Relaxed structures: Ga2Al3BAs6

In Ga2Al3BAs6, a fraction x of the As atoms was replaced by Sb. Every composition used one cell of 12 atoms with 6 of these sites, and the atoms and the lattice relaxed.

Ga2Al3BSb2As4 (Cm), relaxed in PBEsol (GPAW):
{"group": "Cm", "cell": {"a": 20.984, "b": 4.017, "c": 6.976, "beta": 109.16}, "sites": [["Al", "2a", 0.1711, 0.5, 0.3436], ["Al", "2a", 0.3412, 0, 0.6667], ["Al", "2a", 0.4998, 0, 0.4946], ["As", "2a", 0.1227, 0.5, 0.6143], ["As", "2a", 0.2971, 0.5, 0.4642], ["As", "2a", 0.4623, 0.5, 0.2679], ["As", "2a", 0.4658, 0, 0.8249], ["B", "2a", 0.4952, 0.5, 0.0062], ["Ga", "2a", 0.1574, 0, 0.8195], ["Ga", "2a", 0.3389, 0.5, 0.1773], ["Sb", "2a", 0.1106, 0, 0.1177], ["Sb", "2a", 0.2879, 0, 0.9533]]}

Ga2Al3BSb4As2 (Cm), relaxed in PBEsol (GPAW):
{"group": "Cm", "cell": {"a": 21.35, "b": 4.119, "c": 7.178, "beta": 109.16}, "sites": [["Al", "2a", 0.1613, 0.5, 0.3081], ["Al", "2a", 0.3349, 0, 0.6747], ["Al", "2a", 0.4964, 0, 0.4804], ["As", "2a", 0.1096, 0, 0.1226], ["As", "2a", 0.4667, 0.5, 0.2644], ["B", "2a", 0.0044, 0, 0.0199], ["Ga", "2a", 0.1578, 0, 0.8537], ["Ga", "2a", 0.3449, 0.5, 0.1613], ["Sb", "2a", 0.1253, 0.5, 0.6246], ["Sb", "2a", 0.2874, 0, 0.9631], ["Sb", "2a", 0.2941, 0.5, 0.4449], ["Sb", "2a", 0.4672, 0, 0.8322]]}

Ga2Al3BSb5As (Cm), relaxed in PBEsol (GPAW):
{"group": "Cm", "cell": {"a": 21.642, "b": 4.169, "c": 7.282, "beta": 109.31}, "sites": [["Al", "2a", 0.1596, 0.5, 0.3062], ["Al", "2a", 0.3353, 0, 0.6752], ["Al", "2a", 0.4994, 0, 0.5014], ["As", "2a", 0.1112, 0, 0.1155], ["B", "2a", 0.0072, 0, 0.0098], ["Ga", "2a", 0.1595, 0, 0.849], ["Ga", "2a", 0.3385, 0.5, 0.1609], ["Sb", "2a", 0.1265, 0.5, 0.6252], ["Sb", "2a", 0.287, 0, 0.9601], ["Sb", "2a", 0.292, 0.5, 0.4486], ["Sb", "2a", 0.4659, 0.5, 0.2661], ["Sb", "2a", 0.4679, 0, 0.8321]]}

Ga2Al3BSb6 (Cm), relaxed in PBEsol (GPAW):
{"group": "Cm", "cell": {"a": 21.989, "b": 4.223, "c": 7.353, "beta": 109.25}, "sites": [["Al", "2a", 0.1652, 0.5, 0.3251], ["Al", "2a", 0.3363, 0, 0.6756], ["Al", "2a", 0.4994, 0, 0.4991], ["B", "2a", 0.001, 0, 0.0047], ["Ga", "2a", 0.1622, 0, 0.8386], ["Ga", "2a", 0.3369, 0.5, 0.1607], ["Sb", "2a", 0.1118, 0, 0.1159], ["Sb", "2a", 0.1257, 0.5, 0.6245], ["Sb", "2a", 0.2882, 0, 0.9585], ["Sb", "2a", 0.2944, 0.5, 0.4544], ["Sb", "2a", 0.4632, 0.5, 0.2654], ["Sb", "2a", 0.4657, 0, 0.8275]]}
